Computed properties of NaHTeO4 (P21/c)

This crystal was modelled from NaHSO4 (P21/c) by replacing S by Te.

Method
VASP relaxed the cell in r2SCAN, with PBE PAW potentials (H, O, Na_pv, Te), a 520 eV cutoff, Gaussian smearing of 0.02 eV. That geometry also served for the hybrid PBE0@PBE (GPAW). A copy was also relaxed with PBE (VASP) and the machine-learned potential MACE-MPA-0+D3(BJ).

Computing times, on virtual CPUs of a shared server
Method | k-points | One run
r2SCAN (VASP) | 4×3×2 | not given
r2SCAN (GPAW) | 4×3×2 | 29 min on 8 CPUs
PBE (VASP) | 4×3×2 | not given
SCAN (VASP) | 4×3×2 | not given
PBE0@PBE (GPAW) | 2×2×1 | 3 min on 6 CPUs
MACE-MPA-0+D3(BJ) | n/a | 1.4 s on 1 CPU
One run is the wall time to compute the 28-atom cell from scratch, at fixed geometry with those k-points, plus any analysis of its bands, orbitals and charges, which differs between methods.

Spin-orbit coupling is left out of the properties listed below, though the crystal holds Te.

Structure
The crystal is monoclinic, P21/c (No. 14), with a = 5.512 Å, b = 8.085 Å, c = 8.870 Å, β = 108.3°. Its sites are H 4e (0.366, 0.029, 0.139); O 4e (0.230, 0.251, 0.313), 4e (0.590, 0.148, 0.128), 4e (0.267, 0.925, 0.145), 4e (0.250, 0.574, 0.037); Na 4e (0.023, 0.505, 0.213); Te 4e (0.561, 0.260, 0.435). Na has 6 O at 2.34 to 2.45 Å; Te has 4 O at 1.80 to 1.90 Å.

Stability
At 0 K, MACE-MPA-0+D3(BJ) finds no imaginary vibration in a supercell of 56 atoms.

Properties
Property | r2SCAN | PBE0@PBE | PBE | MACE-MPA-0+D3(BJ)
Band gap (eV) | 3.02 | 5.02 | 2.33 | n/a
Formation energy (eV/atom) | −1.217 | n/a | −1.102 | −1.303
Volume per atom (Å³) | 13.40 | n/a | 14.87 | 13.79
Bulk modulus (GPa) | n/a | n/a | n/a | 16
Harmonic-mean electron mass (m_e) | 0.561 | n/a | 0.588 | n/a

In r2SCAN the gap is nearly direct; the valence edge is mainly O p; the conduction edge is mainly O p and Te s.